Relaxed structures: HgTe

In HgTe, a fraction x of the Te atoms was replaced by S. Every composition used one cell of 8 atoms with 4 of these sites, and the atoms and the lattice relaxed.

Hg4Te3S (P-43m), relaxed in PBEsol+D3(BJ):
{"group": "P-43m", "cell": {"a": 6.278}, "sites": [["Hg", "4e", 0.2645, 0.2645, 0.7355], ["S", "1b", 0.5, 0.5, 0.5], ["Te", "3d", 0, 0, 0.5]]}

Hg4TeS3 (P-43m), relaxed in PBEsol+D3(BJ):
{"group": "P-43m", "cell": {"a": 5.973}, "sites": [["Hg", "4e", 0.2641, 0.2641, 0.2641], ["S", "3c", 0, 0.5, 0.5], ["Te", "1a", 0, 0, 0]]}

HgS (F-43m), relaxed in PBEsol+D3(BJ):
{"group": "F-43m", "cell": {"a": 5.819}, "sites": [["Hg", "4a", 0, 0, 0], ["S", "4d", 0.25, 0.25, 0.75]]}
